Relaxed structures: In3AlO6

In In3AlO6, every In atom was replaced by Sc, Ga or Bi. Each began in the structure of In3AlO6, and the atoms and the lattice relaxed within its symmetry.

Sc3AlO6 (R3), held on the lattice of In3AlO6, relaxed in PBEsol (VASP):
{"group": "R3", "cell": {"a": 5.337, "c": 14.068}, "sites": [["Al", "3a", 0, 0, 0.8499], ["O", "9b", 0.0382, 0.6966, 0.9153], ["O", "9b", 0.0509, 0.3734, 0.421], ["Sc", "3a", 0, 0, 0.1441], ["Sc", "3a", 0, 0, 0.357], ["Sc", "3a", 0, 0, 0.6401]]}
